Relaxed structures from a DFT study of interstitial H in BP (F-43m)

They can include metastable forms and reference structures, such as a clean host or a free molecule. Learned potentials proposed many of the starting structures, and made any amorphous part.

A periodic cell (B27HP27, charge +1), relaxed in r2SCAN:
55
Lattice="-6.8043 0 6.8043 0 6.8043 6.8043 -6.8043 6.8043 0" pbc="T T T"
B -0.02 2.29 2.308
B -2.239 4.508 2.3
B -4.486 6.756 2.356
P -3.408 3.391 3.393
P -5.7 5.656 3.38
P -7.958 7.938 3.396
B -2.275 2.271 4.542
B -4.537 4.547 4.513
B -0.003 4.543 4.545
B -6.809 6.812 4.522
P -5.685 3.426 5.625
P -7.942 5.673 5.641
P -3.413 5.678 5.648
P -10.22 7.938 5.655
P -5.676 7.941 5.652
P -7.944 10.21 5.662
B -4.553 2.31 6.767
B -6.805 4.549 6.784
B -2.28 4.544 6.789
B -9.066 6.804 6.792
B -4.543 6.809 6.791
B -0.038 6.813 6.774
B -6.809 9.073 6.793
B -4.538 11.33 6.794
P -12.594 8.055 7.845
P -7.938 3.402 7.898
P -10.132 5.591 7.906
P -5.676 5.678 7.917
H -11.373 6.978 7.925
P -7.938 7.939 7.919
P -3.411 7.942 7.918
P -10.221 10.221 7.917
P -5.675 10.203 7.919
P -7.956 12.483 7.918
B -9.081 9.078 9.042
B -6.818 11.341 9.041
B -4.546 4.547 9.061
B -6.807 6.807 9.061
B -2.28 6.812 9.061
B -4.54 9.074 9.061
P -7.927 5.675 10.2
P -5.676 7.943 10.185
P -10.191 7.961 10.198
P -12.474 10.226 10.203
P -7.952 10.212 10.172
P -10.215 12.481 10.187
B -9.078 6.803 11.328
B -4.544 6.811 11.328
B -11.35 9.075 11.331
B -6.815 9.083 11.313
B -9.078 11.346 11.32
P -7.957 7.952 12.435
P -10.208 10.207 12.446
P -12.472 12.487 12.464
B -9.084 9.072 13.591

A periodic cell (B27HP27, charge -1), relaxed in r2SCAN:
55
Lattice="-6.8043 0 6.8043 0 6.8043 6.8043 -6.8043 6.8043 0" pbc="T T T"
B -4.527 4.525 0.026
B -9.057 6.794 2.273
B -6.799 9.06 2.273
P -3.391 3.389 3.389
P -5.662 5.66 3.389
P -7.928 7.927 3.378
B -9.038 4.534 4.537
B -4.526 4.525 4.535
B -11.322 6.813 4.539
B -6.796 6.795 4.533
B -4.535 9.039 4.539
B -9.06 9.059 4.534
B -6.818 11.32 4.538
P -5.662 3.39 5.663
P -7.921 5.662 5.656
P -3.391 5.66 5.664
P -10.195 7.932 5.656
P -5.662 7.922 5.655
P -7.935 10.193 5.657
B -6.797 4.526 6.806
B -9.062 6.793 6.801
B -4.527 6.797 6.806
B -11.33 9.058 6.806
B -6.795 9.061 6.801
B -9.06 11.327 6.807
P -7.932 3.385 7.929
P -10.199 5.657 7.931
P -5.657 5.657 7.925
P -12.47 7.925 7.929
P -7.928 7.927 7.929
P -3.386 7.93 7.929
P -10.2 10.198 7.925
P -5.659 10.198 7.932
P -7.926 12.469 7.929
B -9.061 4.528 9.069
B -11.328 6.795 9.069
B -6.792 6.79 9.073
B -9.064 9.064 9.072
B -4.53 9.059 9.069
B -11.331 11.329 9.054
B -6.796 11.326 9.069
P -7.93 5.654 10.199
P -10.202 7.927 10.199
P -5.655 7.927 10.2
P -12.445 10.215 10.221
P -7.926 10.2 10.199
P -10.216 12.443 10.222
B -9.061 6.796 11.338
B -6.796 9.058 11.338
H -11.329 11.327 11.277
P -10.225 10.226 12.438
P -12.438 12.434 12.441
P -7.929 7.927 12.469
B -9.08 9.081 13.596
B -13.582 13.578 13.597

A periodic cell (B27HP27, atomic moments summing to 0.5 μB), relaxed in r2SCAN:
55
Lattice="-6.8043 0 6.8043 0 6.8043 6.8043 -6.8043 6.8043 0" pbc="T T T"
B -2.256 2.256 0.004
B -4.526 4.525 0.017
B -6.796 6.794 0.004
B -2.259 4.526 2.267
B -9.054 6.801 2.263
B -4.526 6.793 2.267
B -6.803 9.053 2.263
P -3.392 3.391 3.392
P -5.66 5.659 3.392
P -7.928 7.927 3.389
B -9.046 4.527 4.535
B -4.526 4.525 4.535
B -11.329 6.81 4.535
B -6.794 6.793 4.534
B -2.258 6.793 4.535
B -4.528 9.044 4.535
B -9.063 9.061 4.534
B -6.811 11.327 4.535
P -5.66 3.391 5.661
P -7.925 5.661 5.659
P -3.392 5.659 5.661
P -10.195 7.93 5.659
P -5.662 7.924 5.659
P -7.932 10.193 5.659
B -6.794 4.526 6.803
B -9.062 6.793 6.801
B -4.527 6.792 6.803
B -11.33 9.062 6.803
B -6.795 9.061 6.801
B -9.063 11.329 6.803
P -7.928 3.391 7.929
P -10.195 5.66 7.93
P -5.661 5.66 7.926
P -12.464 7.928 7.929
P -7.929 7.927 7.927
P -3.393 7.926 7.929
P -10.195 10.195 7.926
P -5.662 10.194 7.93
P -7.929 12.463 7.929
B -6.794 6.793 9.07
B -9.063 9.062 9.07
B -4.527 9.062 9.071
B -11.33 11.329 9.057
B -6.794 11.329 9.071
P -7.931 5.659 10.194
P -10.196 7.925 10.194
P -5.661 7.929 10.194
P -12.465 10.195 10.198
P -7.926 10.195 10.194
P -10.196 12.463 10.198
B -6.794 9.061 11.339
H -11.329 11.328 11.299
P -7.928 7.927 12.463
P -10.2 10.198 12.463
P -12.462 12.46 12.463

A periodic cell (B27HP27, charge +1), relaxed in r2SCAN:
55
Lattice="-6.8043 0 6.8043 0 6.8043 6.8043 -6.8043 6.8043 0" pbc="T T T"
B -2.273 2.275 0.005
B -2.273 0.013 2.265
B -4.542 2.279 2.268
B -2.272 4.542 2.269
B -6.807 4.553 2.258
B -4.562 6.782 2.267
P -3.406 3.41 3.392
P -5.693 5.665 3.401
P -7.946 7.948 3.393
B -4.542 0.01 4.532
B -6.801 2.278 4.533
B -2.272 2.28 4.532
B -4.54 4.544 4.529
B -6.824 6.809 4.538
B -4.59 9.076 4.59
P -5.673 3.416 5.66
P -7.954 5.671 5.661
P -3.421 5.692 5.655
P -10.21 7.948 5.652
P -5.715 7.937 5.695
P -7.939 10.22 5.651
B -6.79 0.021 6.804
B -4.529 2.282 6.794
B -6.814 4.543 6.801
B -2.242 4.588 6.768
B -9.095 6.804 6.796
B -4.547 6.819 6.811
B -6.827 9.094 6.817
B -4.545 11.347 6.805
P -7.943 3.411 7.931
P -10.211 5.669 7.932
P -5.682 5.678 7.927
P -7.946 7.919 7.913
P -3.409 7.95 7.933
P -12.467 7.962 7.937
P -5.675 10.215 7.933
P -10.21 10.288 7.856
P -7.931 12.505 7.926
B -8.963 9.201 8.952
B -6.811 2.276 9.072
B -4.538 4.551 9.069
B -6.807 6.814 9.075
H -10.122 9.027 9.459
P -7.933 5.671 10.191
P -5.673 7.949 10.197
P -12.481 10.21 10.194
P -7.92 10.243 10.209
P -10.211 12.489 10.195
P -10.333 7.817 10.34
B -6.799 4.548 11.34
B -9.093 11.346 11.337
B -9.032 6.811 11.352
P -7.928 7.962 12.476
P -10.213 10.207 12.475
P -12.473 12.486 12.466

A periodic cell (B27HP27, charge +1), relaxed in r2SCAN:
55
Lattice="-6.8043 0 6.8043 0 6.8043 6.8043 -6.8043 6.8043 0" pbc="T T T"
B -4.532 4.522 0.011
B -4.533 2.259 2.276
B -6.796 4.523 2.275
B -2.266 4.514 2.275
B -9.067 6.814 2.278
B -4.528 6.751 2.281
B -6.802 9.102 2.32
P -3.4 3.387 3.404
P -5.676 5.648 3.415
P -7.929 7.933 3.414
B -9.066 4.531 4.544
B -4.539 4.51 4.547
B -11.331 6.811 4.542
B -6.798 6.796 4.549
B -2.307 6.766 4.505
B -9.067 9.069 4.549
B -4.534 9.068 4.55
B -6.811 11.338 4.546
P -5.676 3.385 5.68
P -7.932 5.66 5.672
P -3.415 5.653 5.668
P -10.192 7.929 5.677
P -5.667 7.931 5.672
P -7.932 10.199 5.675
B -0.113 6.671 6.681
B -6.798 4.529 6.815
B -9.062 6.795 6.814
B -4.535 6.796 6.811
B -11.291 9.098 6.819
B -6.8 9.064 6.813
B -2.268 9.055 6.811
B -9.066 11.338 6.805
H -6.577 1.04 7.028
P -7.929 3.392 7.932
P -10.192 5.65 7.928
P -5.666 5.665 7.939
P -7.931 7.93 7.938
P -3.403 7.93 7.938
P -10.178 10.225 7.95
P -5.667 10.195 7.938
P -7.955 12.454 7.957
P -12.335 8.067 8.084
B -6.802 6.795 9.078
B -9.063 9.065 9.078
B -11.33 11.349 9.085
P -7.938 5.656 10.193
P -10.216 7.941 10.195
P -5.667 7.928 10.201
P -12.459 10.227 10.23
P -7.934 10.198 10.208
P -10.194 12.478 10.211
B -6.805 9.05 11.343
P -8.008 7.923 12.402
P -10.2 10.201 12.474
P -12.447 12.455 12.451

A periodic cell (B27HP27, atomic moments summing to 0.5 μB), relaxed in r2SCAN:
55
Lattice="-6.8043 0 6.8043 0 6.8043 6.8043 -6.8043 6.8043 0" pbc="T T T"
B -2.337 0.04 2.307
B -4.562 2.307 2.258
B -6.825 4.533 2.307
P -3.427 3.439 3.391
P -5.701 5.707 3.391
P -7.964 7.967 3.388
B -4.547 0.035 4.521
B -6.829 2.321 4.519
B -2.288 2.307 4.532
B -9.101 4.57 4.54
B -4.562 4.574 4.533
B -6.834 6.838 4.534
P -5.696 3.44 5.661
P -7.966 5.703 5.663
P -3.426 5.705 5.666
P -10.229 7.978 5.658
P -5.698 7.969 5.663
P -7.967 10.245 5.671
B -6.631 0.232 6.607
B -9.089 2.299 6.803
B -4.562 2.304 6.804
B -2.353 4.515 6.808
B -11.369 4.578 6.803
B -6.829 4.573 6.803
B -9.099 6.841 6.8
B -4.561 6.837 6.805
B -6.833 9.105 6.804
H -7.382 13.091 7.236
P -7.962 3.438 7.928
P -10.232 5.708 7.929
P -5.698 5.705 7.931
P -12.473 8.005 7.918
P -7.97 7.972 7.932
P -3.424 7.969 7.926
P -10.262 10.215 7.931
P -5.705 10.247 7.925
P -8.227 12.249 8.177
B -6.833 2.3 9.066
B -9.097 4.572 9.07
B -4.571 4.568 9.077
B -11.372 6.837 9.064
B -6.83 6.842 9.07
B -9.107 9.1 9.076
P -7.964 5.707 10.198
P -10.236 7.964 10.203
P -5.692 7.977 10.191
P -12.51 10.241 10.203
P -7.963 10.224 10.212
P -10.249 12.513 10.214
B -6.834 4.584 11.348
B -9.087 6.838 11.348
B -11.371 9.105 11.341
P -7.951 8.013 12.428
P -12.461 12.522 12.429
P -10.233 10.238 12.469

A periodic cell (B27HP27, atomic moments summing to 0.5 μB), relaxed in r2SCAN:
55
Lattice="-6.8043 0 6.8043 0 6.8043 6.8043 -6.8043 6.8043 0" pbc="T T T"
B -2.276 4.541 2.266
P -3.407 3.406 3.392
P -5.682 5.67 3.401
P -7.949 7.952 3.39
H -6.785 4.595 4.358
B -2.278 2.273 4.538
B -4.524 4.539 4.54
B -0.01 4.543 4.535
B -6.812 6.836 4.534
B -2.277 6.811 4.534
P -5.676 3.405 5.665
P -7.948 5.681 5.657
P -3.406 5.678 5.662
P -10.218 7.945 5.666
P -5.677 7.951 5.661
P -7.947 10.213 5.662
B -4.545 2.274 6.812
B -6.815 4.546 6.81
B -2.278 4.541 6.803
B -9.085 6.808 6.805
B -4.543 6.813 6.801
B -0.009 6.811 6.804
B -6.815 9.078 6.803
B -4.545 11.348 6.803
P -7.947 3.409 7.928
P -10.217 5.678 7.932
P -5.679 5.679 7.928
P -12.484 7.943 7.933
P -7.95 7.942 7.929
P -3.408 7.946 7.929
P -10.215 10.212 7.933
P -5.677 10.21 7.924
P -7.95 12.481 7.925
B -6.817 11.342 9.048
B -6.813 2.277 9.069
B -4.547 4.543 9.069
B -11.341 6.817 9.068
B -6.812 6.811 9.071
B -2.275 6.811 9.071
B -9.09 9.068 9.068
B -4.544 9.08 9.069
P -7.948 5.677 10.197
P -10.217 7.943 10.193
P -5.676 7.943 10.196
P -12.484 10.214 10.197
P -7.951 10.208 10.198
P -10.219 12.482 10.194
B -4.544 6.81 11.341
B -11.349 9.08 11.337
B -6.812 9.065 11.339
B -9.098 11.346 11.338
P -7.947 7.941 12.464
P -10.219 10.213 12.464
P -12.485 12.48 12.466
B -9.081 9.08 13.603

A periodic cell (B27HP27, charge +1), relaxed in r2SCAN:
55
Lattice="-6.8043 0 6.8043 0 6.8043 6.8043 -6.8043 6.8043 0" pbc="T T T"
B -2.309 0.056 2.296
B -4.546 2.31 2.272
B -0.039 2.307 2.282
B -6.792 4.558 2.284
B -4.559 6.829 2.278
P -3.418 3.442 3.405
P -5.684 5.707 3.415
P -7.962 7.979 3.417
B -4.539 0.052 4.524
B -6.802 2.335 4.512
B -9.094 4.575 4.545
B -6.828 6.838 4.547
B -4.562 9.105 4.546
B -2.293 2.311 4.553
B -4.546 4.573 4.551
P -5.69 3.447 5.67
P -7.961 5.707 5.673
P -3.422 5.71 5.685
P -10.226 7.974 5.673
P -5.694 7.971 5.673
P -7.958 10.239 5.685
B -6.706 0.155 6.664
B -9.088 2.312 6.811
B -4.58 2.285 6.806
B -2.349 4.508 6.832
B -11.353 4.575 6.812
B -6.827 4.574 6.812
H -0.894 6.19 6.802
B -9.095 6.839 6.813
B -4.561 6.839 6.815
B -6.826 9.103 6.815
P -7.961 3.445 7.94
P -10.225 5.706 7.94
P -5.696 5.706 7.939
P -7.96 7.969 7.939
P -3.423 7.976 7.926
P -5.683 10.236 7.926
P -12.498 7.981 7.964
P -10.273 10.199 7.955
P -8.103 12.362 8.092
B -9.092 4.575 9.084
B -4.575 4.566 9.084
B -6.825 6.841 9.08
B -9.1 9.094 9.08
P -7.958 5.709 10.208
P -10.234 7.968 10.211
P -5.684 7.98 10.19
P -12.507 10.238 10.215
P -7.973 10.243 10.201
P -10.237 12.5 10.21
B -9.087 6.842 11.35
B -6.831 4.578 11.354
P -7.96 8.038 12.418
P -12.45 12.505 12.434
P -10.228 10.242 12.469

A periodic cell (B64HP64, charge +1), relaxed in r2SCAN:
129
Lattice="-9.0723 0 9.0723 0 9.0723 9.0723 -9.0723 9.0723 0" pbc="T T T"
B -4.538 4.536 0.005
B -6.805 6.801 0.015
B -4.536 2.267 2.272
B -0.021 2.289 2.295
B -6.798 4.533 2.272
B -2.261 4.53 2.281
B -9.066 6.803 2.262
B -4.492 6.761 2.291
B -6.612 8.88 2.467
P -3.399 3.394 3.409
P -5.659 5.652 3.414
P -7.947 7.901 3.443
P -10.212 10.195 3.409
B -6.803 2.269 4.536
B -4.528 4.526 4.548
B -11.341 6.803 4.537
B -2.256 6.798 4.548
B -13.61 9.072 4.539
B -9.069 9.075 4.547
B -11.338 11.339 4.544
B -6.807 11.336 4.546
B -9.07 13.606 4.544
B -6.791 6.782 4.559
B -4.514 9.059 4.559
P -5.668 3.395 5.674
P -7.94 5.666 5.673
P -3.397 5.666 5.677
P -10.21 7.936 5.674
P -5.664 7.933 5.683
P -12.476 10.203 5.674
P -7.936 10.203 5.68
P -10.204 12.473 5.677
B -11.342 4.537 6.804
B -6.798 4.547 6.793
B -13.609 6.804 6.808
B -9.072 6.806 6.805
B -4.531 6.8 6.811
B -11.34 9.075 6.808
B -6.802 9.069 6.811
B -2.276 9.066 6.795
B -13.608 11.338 6.814
B -9.071 11.34 6.809
B -4.537 11.339 6.805
B -11.338 13.607 6.811
B -6.806 13.608 6.808
B -9.068 15.876 6.815
P -7.953 3.438 7.902
P -10.212 5.677 7.936
P -5.668 5.67 7.94
P -12.475 7.939 7.94
P -7.939 7.937 7.941
P -3.401 7.937 7.941
P -14.752 10.201 7.941
P -10.204 10.205 7.942
P -5.669 10.205 7.941
P -12.473 12.472 7.944
P -7.937 12.472 7.942
P -10.204 14.741 7.944
B -6.812 2.322 9.025
B -0.051 9.08 9.029
B -9.075 4.55 9.068
B -11.341 6.806 9.077
B -6.803 6.804 9.073
B -13.605 9.075 9.087
B -9.072 9.071 9.075
B -4.536 9.07 9.073
B -11.338 11.34 9.075
B -6.803 11.338 9.074
B -2.281 11.343 9.069
B -13.608 13.608 9.073
B -9.071 13.606 9.074
B -11.338 15.878 9.074
P -17.191 10.39 10.028
P -10.22 3.416 10.194
P -12.454 5.649 10.208
P -7.938 5.675 10.209
P -14.673 7.87 10.218
P -10.204 7.937 10.209
P -5.67 7.937 10.208
P -12.466 10.205 10.21
P -7.937 10.204 10.207
P -3.407 10.205 10.209
P -14.748 12.48 10.21
P -10.205 12.474 10.208
P -5.669 12.471 10.208
P -12.474 14.743 10.208
P -7.937 14.734 10.21
P -10.211 17.016 10.212
H -16.207 9.415 10.475
B -6.804 4.541 11.342
B -9.072 6.804 11.345
B -4.536 6.803 11.341
B -11.336 9.068 11.345
B -6.804 9.071 11.341
B -2.274 9.072 11.343
B -13.609 11.333 11.334
B -9.071 11.339 11.34
B -11.341 13.608 11.338
P -10.199 5.667 12.481
P -12.456 7.927 12.487
P -7.936 7.938 12.476
P -14.706 10.213 12.515
P -10.204 10.206 12.473
P -5.671 10.204 12.476
P -17 12.479 12.481
P -12.477 12.475 12.471
P -7.937 12.473 12.472
P -14.74 14.744 12.478
P -10.209 14.744 12.471
P -12.477 17.007 12.478
B -9.073 9.072 13.609
B -11.345 11.338 13.602
B -13.609 13.607 13.609
B -9.071 13.611 13.602
B -15.877 15.876 13.611
P -10.198 7.936 14.748
P -12.47 10.206 14.747
P -7.939 10.207 14.738
P -14.742 12.476 14.746
P -10.214 12.481 14.728
P -17.008 14.744 14.748
P -12.476 14.742 14.744
P -14.741 17.008 14.744
B -6.806 9.074 15.873
B -9.081 11.349 15.858
P -10.24 10.222 16.976
P -12.482 12.479 17.009
P -14.743 14.742 17.013
P -17.004 17.021 17.016

A periodic cell (B64HP64, charge -1), relaxed in r2SCAN:
129
Lattice="-9.0723 0 9.0723 0 9.0723 9.0723 -9.0723 9.0723 0" pbc="T T T"
B -6.804 6.804 0.025
P -3.401 3.401 3.4
P -5.669 5.669 3.4
P -7.939 7.939 3.4
P -10.207 10.208 3.4
B -4.536 4.536 4.535
B -6.804 6.805 4.535
B -9.073 9.073 4.536
B -11.341 11.341 4.54
P -5.67 3.4 5.668
P -7.939 5.669 5.669
P -3.4 5.67 5.668
P -10.207 7.938 5.669
P -5.669 7.939 5.668
P -12.479 10.202 5.667
P -7.938 10.207 5.668
P -10.202 12.478 5.666
B -6.804 0.028 6.804
B -4.534 2.269 6.805
B -6.805 4.536 6.804
B -2.268 4.535 6.804
B -13.582 6.806 6.805
B -9.073 6.804 6.804
B -4.535 6.805 6.804
B -0.026 6.804 6.803
B -11.34 9.075 6.804
B -6.803 9.074 6.804
B -9.075 11.34 6.804
B -6.805 13.584 6.805
P -7.939 3.399 7.938
P -10.208 5.668 7.938
P -5.67 5.669 7.938
P -12.468 7.937 7.937
P -7.939 7.939 7.938
P -3.4 7.939 7.938
P -14.743 10.212 7.936
P -10.208 10.207 7.936
P -5.669 10.208 7.938
P -12.473 12.473 7.935
P -7.937 12.468 7.936
P -10.211 14.743 7.936
B -9.072 4.537 9.072
B -4.535 4.536 9.072
B -11.34 6.806 9.074
B -6.804 6.805 9.073
B -13.611 9.071 9.071
B -9.074 9.074 9.073
B -4.536 9.073 9.072
B -15.876 11.341 9.074
B -11.341 11.341 9.073
B -6.805 11.341 9.074
B -9.07 13.611 9.07
B -11.34 15.876 9.074
P -10.207 3.401 10.206
P -12.477 5.665 10.202
P -7.939 5.669 10.207
P -14.744 7.935 10.211
P -10.207 7.936 10.206
P -5.669 7.939 10.207
P -17.014 10.202 10.201
P -12.476 10.204 10.205
P -7.937 10.207 10.206
P -3.401 10.207 10.206
P -14.744 12.473 10.206
P -10.204 12.476 10.205
P -5.665 12.477 10.202
P -12.473 14.744 10.206
P -7.936 14.744 10.211
P -10.202 17.014 10.201
B -11.339 4.542 11.341
B -13.606 6.805 11.339
B -9.075 6.806 11.34
B -15.876 9.075 11.339
B -11.34 9.073 11.341
B -6.806 9.075 11.34
B -18.139 11.342 11.34
B -13.609 11.341 11.34
B -9.072 11.341 11.341
B -4.541 11.339 11.341
B -15.875 13.607 11.34
B -11.34 13.609 11.34
B -6.805 13.607 11.339
B -13.607 15.875 11.34
B -9.074 15.877 11.34
B -11.341 18.14 11.341
P -10.201 5.667 12.478
P -12.473 7.934 12.473
P -7.937 7.937 12.468
P -14.745 10.206 12.473
P -10.205 10.205 12.475
P -5.667 10.201 12.479
P -17.013 12.48 12.478
P -12.475 12.475 12.475
P -7.935 12.474 12.473
P -14.744 14.743 12.469
P -10.207 14.744 12.473
P -12.48 17.013 12.478
B -11.339 6.806 13.606
B -6.805 6.805 13.581
B -13.607 9.074 13.606
B -9.071 9.072 13.61
B -15.875 11.342 13.606
B -11.34 11.341 13.609
B -6.806 11.34 13.606
B -18.138 13.617 13.616
B -13.61 13.61 13.61
B -9.073 13.608 13.607
B -11.342 15.876 13.606
B -13.617 18.137 13.617
P -10.211 7.936 14.743
P -12.474 10.206 14.744
P -7.936 10.211 14.743
P -14.744 12.47 14.744
P -10.206 12.474 14.745
P -12.47 14.743 14.744
P -16.985 14.768 14.766
P -14.77 16.984 14.769
B -11.339 9.075 15.875
B -13.606 11.342 15.875
B -9.074 11.34 15.875
B -11.341 13.606 15.875
H -15.876 15.874 15.871
P -10.201 10.201 17.014
P -12.479 12.479 17.014
P -14.766 14.767 16.986
P -16.984 16.984 16.982
B -11.34 11.341 18.139
B -13.616 13.617 18.138
B -18.135 18.136 18.135

A periodic cell (B64HP64, atomic moments summing to 0.5 μB), relaxed in r2SCAN:
129
Lattice="-9.0723 0 9.0723 0 9.0723 9.0723 -9.0723 9.0723 0" pbc="T T T"
B -4.535 2.271 2.265
B -0.003 2.268 2.268
B -2.269 4.537 2.267
B -4.538 6.803 2.268
B -6.808 9.07 2.268
P -3.401 3.403 3.402
P -5.672 5.669 3.403
P -7.941 7.936 3.403
P -10.208 10.205 3.402
B -4.528 0.006 4.53
B -6.801 2.278 4.53
B -2.267 2.272 4.538
B -9.074 4.536 4.536
B -4.534 4.539 4.538
B -6.807 6.803 4.537
B -9.076 9.071 4.537
B -4.537 9.07 4.538
B -6.808 11.341 4.538
P -5.67 3.402 5.67
P -7.941 5.668 5.671
P -3.4 5.671 5.677
P -10.209 7.937 5.67
P -5.672 7.936 5.671
P -12.475 10.207 5.67
P -7.941 10.205 5.671
P -10.206 12.477 5.678
B -6.777 0.029 6.796
B -9.071 2.272 6.8
B -4.553 2.253 6.803
B -11.342 4.537 6.804
B -6.806 4.536 6.804
B -2.328 4.478 6.808
B -13.607 6.808 6.801
B -9.074 6.805 6.804
B -4.54 6.801 6.807
B -11.342 9.073 6.804
B -6.807 9.071 6.805
B -9.077 11.338 6.807
B -4.538 11.34 6.805
H -9.592 15.35 7.293
P -7.939 3.402 7.938
P -10.207 5.67 7.937
P -5.675 5.666 7.941
P -12.476 7.938 7.937
P -7.94 7.937 7.94
P -3.399 7.93 7.935
P -14.739 10.21 7.936
P -10.211 10.203 7.941
P -5.672 10.204 7.938
P -12.513 12.437 7.944
P -7.947 12.477 7.935
P -10.485 14.462 8.215
B -11.34 2.268 9.071
B -6.809 2.265 9.071
B -9.074 4.537 9.071
B -4.552 4.528 9.079
B -11.342 6.805 9.071
B -6.806 6.804 9.073
B -2.325 6.801 9.126
B -13.614 9.069 9.072
B -9.074 9.073 9.072
B -4.533 9.071 9.069
B -11.351 11.326 9.08
B -6.807 11.344 9.068
B -9.076 13.553 9.128
B -4.538 13.61 9.071
P -10.207 3.402 10.205
P -12.475 5.67 10.205
P -7.94 5.669 10.206
P -14.748 7.934 10.205
P -10.208 7.938 10.205
P -5.669 7.937 10.204
P -17.016 10.202 10.205
P -12.482 10.195 10.211
P -7.94 10.209 10.204
P -3.401 10.205 10.204
P -10.214 12.438 10.241
P -14.754 12.468 10.211
P -5.672 12.475 10.204
P -12.511 14.735 10.24
P -7.947 14.743 10.202
P -10.207 17.002 10.202
B -6.809 4.536 11.342
B -9.071 6.808 11.337
B -11.342 9.069 11.343
B -6.8 9.079 11.33
B -2.266 9.071 11.336
B -13.613 11.337 11.343
B -6.807 13.612 11.337
B -9.077 15.874 11.342
B -4.551 6.804 11.353
B -9.074 11.327 11.354
B -11.349 13.601 11.354
P -10.206 5.672 12.471
P -12.475 7.934 12.478
P -7.931 7.946 12.46
P -14.746 10.203 12.476
P -10.207 10.212 12.467
P -5.668 10.209 12.47
P -17.016 12.475 12.478
P -12.481 12.468 12.484
P -7.94 12.475 12.472
P -14.737 14.742 12.467
P -10.211 14.738 12.477
P -12.474 17.009 12.471
B -9.075 4.549 13.612
B -11.329 6.804 13.613
B -6.774 6.811 13.576
B -9.067 9.104 13.576
B -11.341 11.338 13.611
B -13.612 13.609 13.611
B -11.342 15.877 13.608
P -10.188 7.986 14.694
P -12.475 10.203 14.745
P -7.932 10.219 14.733
P -14.747 12.475 14.745
P -10.208 12.475 14.742
P -12.475 14.742 14.742
P -16.964 14.761 14.693
P -14.731 17.018 14.733
B -8.871 7.008 15.671
B -11.33 9.069 15.876
B -15.882 13.621 15.877
P -10.204 10.208 17.007
P -12.475 12.474 17.009
P -14.742 14.745 17.008
P -16.968 17.055 16.992
B -9.075 9.068 18.133
B -15.883 15.876 18.133

A periodic cell (B27HP27, atomic moments summing to 0.5 μB), relaxed in r2SCAN:
55
Lattice="-6.8043 0 6.8043 0 6.8043 6.8043 -6.8043 6.8043 0" pbc="T T T"
B -4.576 4.546 0.031
B -0.044 2.256 2.299
B -2.311 4.524 2.298
B -4.58 6.794 2.299
P -3.443 3.392 3.429
P -5.712 5.659 3.426
P -7.982 7.925 3.425
B -2.31 2.257 4.567
B -4.578 4.525 4.568
B -0.044 4.525 4.566
B -6.854 6.786 4.564
B -2.309 6.795 4.566
B -4.581 9.061 4.556
P -5.714 3.391 5.692
P -7.98 5.659 5.688
P -3.443 5.658 5.69
P -10.248 7.926 5.692
P -5.712 7.925 5.693
P -7.985 10.197 5.689
B -4.578 2.258 6.834
B -6.846 4.525 6.834
B -2.311 4.525 6.836
B -9.114 6.793 6.834
B -4.582 6.776 6.836
B -0.042 6.794 6.836
B -6.865 9.058 6.834
H -4.597 9.088 6.833
B -2.293 9.065 6.834
P -7.976 3.394 7.961
P -10.246 5.665 7.962
P -5.716 5.652 7.961
P -12.516 7.929 7.96
P -7.986 7.926 7.961
P -3.445 7.927 7.958
P -10.25 10.196 7.962
P -5.71 10.193 7.958
P -7.98 12.463 7.958
B -4.58 4.524 9.106
B -6.847 6.793 9.102
B -9.118 9.062 9.103
B -4.578 9.059 9.123
B -6.85 11.332 9.11
B -9.111 13.594 9.107
P -7.981 5.659 10.227
P -10.249 7.926 10.227
P -5.714 7.925 10.232
P -12.52 10.195 10.227
P -7.981 10.196 10.228
P -10.248 12.464 10.229
B -6.848 9.062 11.37
B -9.107 11.336 11.368
B -11.381 13.596 11.372
P -7.977 7.927 12.495
P -10.249 10.196 12.497
P -12.52 12.467 12.494

A periodic cell (B27HP27, atomic moments summing to 0.5 μB), relaxed in r2SCAN:
55
Lattice="-6.8043 0 6.8043 0 6.8043 6.8043 -6.8043 6.8043 0" pbc="T T T"
B -2.241 0.023 2.231
P -3.383 3.416 3.374
P -5.653 5.68 3.374
P -7.916 7.956 3.365
H -5.871 3.2 3.711
B -6.699 2.367 4.428
B -4.51 0.01 4.51
B -2.244 2.285 4.51
B -9.059 4.557 4.51
B -4.505 4.561 4.529
B -6.782 6.823 4.509
P -7.916 5.688 5.634
P -3.36 5.705 5.63
P -10.183 7.955 5.635
P -5.648 7.956 5.632
P -7.915 10.223 5.632
P -5.62 3.446 5.694
B -6.777 0.028 6.764
B -9.039 2.292 6.762
B -11.321 4.552 6.78
B -6.788 4.565 6.793
B -2.241 4.558 6.772
B -9.054 6.817 6.779
B -4.507 6.826 6.77
B -11.307 9.083 6.795
B -6.784 9.087 6.773
P -7.918 3.42 7.905
P -10.189 5.683 7.907
P -5.641 5.693 7.901
P -12.452 7.953 7.906
P -7.92 7.952 7.902
P -3.368 7.963 7.886
P -10.179 10.229 7.902
P -5.655 10.217 7.9
P -7.912 12.502 7.886
B -6.781 2.286 9.044
B -9.056 4.548 9.049
B -4.511 4.556 9.042
B -6.79 6.806 9.042
B -9.069 9.08 9.041
B -4.51 9.076 9.035
B -6.797 11.363 9.033
B -11.324 6.813 9.051
P -5.631 7.911 10.141
P -7.962 10.237 10.142
P -7.92 5.68 10.169
P -10.192 7.95 10.17
P -12.451 10.225 10.168
P -10.179 12.498 10.162
B -6.781 4.553 11.311
B -9.039 6.832 11.308
B -11.318 9.09 11.311
P -7.91 7.963 12.425
P -10.188 10.226 12.436
P -12.451 12.49 12.437
